Relaxed structures: PtCuAl3

In strained PtCuAl3, one Pt atom in 9 was replaced by Fe, Pd or Ag. All runs used one cell of 45 atoms, in which the atoms and the lattice normal to the strained plane relaxed.

PtCuAl3 (P3m1), under +2% of biaxial strain in the (0001) plane, relaxed in PBE:
{"group": "P3m1", "cell": {"a": 4.325, "c": 5.036}, "sites": [["Al", "1a", 0, 0, 0.9776], ["Al", "1b", "1/3", "2/3", 0.3596], ["Al", "1c", "2/3", "1/3", 0.6474], ["Cu", "1c", "2/3", "1/3", 0.16], ["Pt", "1b", "1/3", "2/3", 0.8554]]}

PtCuAl3 (P3m1), under +2% of biaxial strain in the (0001) plane, relaxed in r2SCAN:
{"group": "P3m1", "cell": {"a": 4.325, "c": 4.977}, "sites": [["Al", "1a", 0, 0, 0.9756], ["Al", "1b", "1/3", "2/3", 0.36], ["Al", "1c", "2/3", "1/3", 0.6489], ["Cu", "1c", "2/3", "1/3", 0.1589], ["Pt", "1b", "1/3", "2/3", 0.8566]]}

Fe substituting for Pt in PtCuAl3 (P3m1), under +2% of biaxial strain in the (0001) plane, 1 in 9, relaxed in PBE:
{"group": "R3m", "cell": {"a": 12.974, "c": 15.038}, "sites": [["Al", "3a", 0, 0, 0.1082], ["Al", "3a", 0, 0, 0.4288], ["Al", "3a", 0, 0, 0.7683], ["Al", "9b", 0.1062, 0.2125, 0.2373], ["Al", "9b", 0.1103, 0.5552, 0.5652], ["Al", "9b", 0.111, 0.2221, 0.5615], ["Al", "9b", 0.2119, 0.1059, 0.3382], ["Al", "9b", 0.2219, 0.1109, 0.6724], ["Al", "9b", 0.2219, 0.4438, 0.673], ["Al", "18c", 0.0002, 0.3357, 0.768], ["Cu", "9b", 0.22, 0.11, 0.1698], ["Cu", "9b", 0.2204, 0.4408, 0.1689], ["Cu", "9b", 0.2212, 0.1106, 0.8353], ["Fe", "3a", 0, 0, 0.2685], ["Pt", "3a", 0, 0, 0.5996], ["Pt", "3a", 0, 0, 0.9395], ["Pt", "18c", 0.0006, 0.3339, 0.269]]}

Fe substituting for Pt in PtCuAl3 (P3m1), under +2% of biaxial strain in the (0001) plane, 1 in 9, relaxed in r2SCAN:
{"group": "R3m", "cell": {"a": 12.974, "c": 14.867}, "sites": [["Al", "3a", 0, 0, 0.1081], ["Al", "3a", 0, 0, 0.4284], ["Al", "3a", 0, 0, 0.7681], ["Al", "9b", 0.106, 0.2121, 0.2374], ["Al", "9b", 0.11, 0.555, 0.5658], ["Al", "9b", 0.111, 0.2221, 0.5627], ["Al", "9b", 0.2118, 0.1059, 0.3378], ["Al", "9b", 0.222, 0.4439, 0.6725], ["Al", "9b", 0.2221, 0.1111, 0.672], ["Al", "18c", 0.0004, 0.336, 0.7679], ["Cu", "9b", 0.2195, 0.1098, 0.17], ["Cu", "9b", 0.2206, 0.4413, 0.1692], ["Cu", "9b", 0.2211, 0.1106, 0.8357], ["Fe", "3a", 0, 0, 0.2684], ["Pt", "3a", 0, 0, 0.5995], ["Pt", "3a", 0, 0, 0.9386], ["Pt", "18c", 0.0007, 0.3339, 0.2687]]}

Pd substituting for Pt in PtCuAl3 (P3m1), under +2% of biaxial strain in the (0001) plane, 1 in 9, relaxed in PBE:
{"group": "R3m", "cell": {"a": 12.974, "c": 15.108}, "sites": [["Al", "3a", 0, 0, 0.1028], ["Al", "3a", 0, 0, 0.435], ["Al", "3a", 0, 0, 0.7689], ["Al", "9b", 0.1108, 0.5554, 0.5626], ["Al", "9b", 0.111, 0.222, 0.5637], ["Al", "9b", 0.1111, 0.2221, 0.2279], ["Al", "9b", 0.2217, 0.1108, 0.0065], ["Al", "9b", 0.2219, 0.4438, 0.3398], ["Al", "9b", 0.2221, 0.4442, 0.0067], ["Al", "18c", 0.0001, 0.3341, 0.4359], ["Cu", "9b", 0.2213, 0.1106, 0.1694], ["Cu", "9b", 0.2221, 0.4442, 0.1691], ["Cu", "9b", 0.2222, 0.4444, 0.5023], ["Pd", "3a", 0, 0, 0.2697], ["Pt", "3a", 0, 0, 0.6035], ["Pt", "3a", 0, 0, 0.937], ["Pt", "18c", 0.0001, 0.3331, 0.604]]}

Pd substituting for Pt in PtCuAl3 (P3m1), under +2% of biaxial strain in the (0001) plane, 1 in 9, relaxed in r2SCAN:
{"group": "R3m", "cell": {"a": 12.974, "c": 14.933}, "sites": [["Al", "3a", 0, 0, 0.1028], ["Al", "3a", 0, 0, 0.4349], ["Al", "3a", 0, 0, 0.7687], ["Al", "9b", 0.1108, 0.5554, 0.5633], ["Al", "9b", 0.111, 0.2219, 0.5644], ["Al", "9b", 0.1111, 0.2221, 0.2285], ["Al", "9b", 0.2217, 0.1108, 0.006], ["Al", "9b", 0.2219, 0.4438, 0.3393], ["Al", "9b", 0.2221, 0.4441, 0.0062], ["Al", "18c", 0.0009, 0.3334, 0.7691], ["Cu", "9b", 0.2211, 0.1105, 0.1697], ["Cu", "9b", 0.222, 0.4441, 0.1694], ["Cu", "9b", 0.2222, 0.4444, 0.5027], ["Pd", "3a", 0, 0, 0.2694], ["Pt", "3a", 0, 0, 0.6032], ["Pt", "3a", 0, 0, 0.9365], ["Pt", "18c", 0.0002, 0.3338, 0.2702]]}

Ag substituting for Pt in PtCuAl3 (P3m1), under +2% of biaxial strain in the (0001) plane, 1 in 9, relaxed in PBE:
{"group": "R3m", "cell": {"a": 12.974, "c": 15.14}, "sites": [["Ag", "3a", 0, 0, 0.2719], ["Al", "3a", 0, 0, 0.1012], ["Al", "3a", 0, 0, 0.4382], ["Al", "3a", 0, 0, 0.7693], ["Al", "9b", 0.106, 0.553, 0.8879], ["Al", "9b", 0.111, 0.222, 0.8943], ["Al", "9b", 0.1111, 0.5555, 0.2318], ["Al", "9b", 0.2186, 0.4372, 0.008], ["Al", "9b", 0.2214, 0.1107, 0.0066], ["Al", "9b", 0.2217, 0.4434, 0.3399], ["Al", "18c", 0.001, 0.3309, 0.7699], ["Cu", "9b", 0.22, 0.11, 0.1697], ["Cu", "9b", 0.22, 0.11, 0.5025], ["Cu", "9b", 0.2221, 0.1111, 0.8356], ["Pt", "3a", 0, 0, 0.6053], ["Pt", "3a", 0, 0, 0.9367], ["Pt", "18c", 0.0003, 0.3335, 0.6049]]}

Ag substituting for Pt in PtCuAl3 (P3m1), under +2% of biaxial strain in the (0001) plane, 1 in 9, relaxed in r2SCAN:
{"group": "R3m", "cell": {"a": 12.974, "c": 14.97}, "sites": [["Ag", "3a", 0, 0, 0.2714], ["Al", "3a", 0, 0, 0.1011], ["Al", "3a", 0, 0, 0.4381], ["Al", "3a", 0, 0, 0.7693], ["Al", "9b", 0.1058, 0.5529, 0.8889], ["Al", "9b", 0.111, 0.2221, 0.8948], ["Al", "9b", 0.1111, 0.2221, 0.5656], ["Al", "9b", 0.2187, 0.4374, 0.0075], ["Al", "9b", 0.2213, 0.1106, 0.0061], ["Al", "9b", 0.2217, 0.4434, 0.3395], ["Al", "18c", 0.0011, 0.3312, 0.7698], ["Cu", "9b", 0.2198, 0.1099, 0.1699], ["Cu", "9b", 0.2203, 0.1101, 0.5028], ["Cu", "9b", 0.2221, 0.1111, 0.836], ["Pt", "3a", 0, 0, 0.6051], ["Pt", "3a", 0, 0, 0.9362], ["Pt", "18c", 0.0005, 0.3334, 0.6045]]}
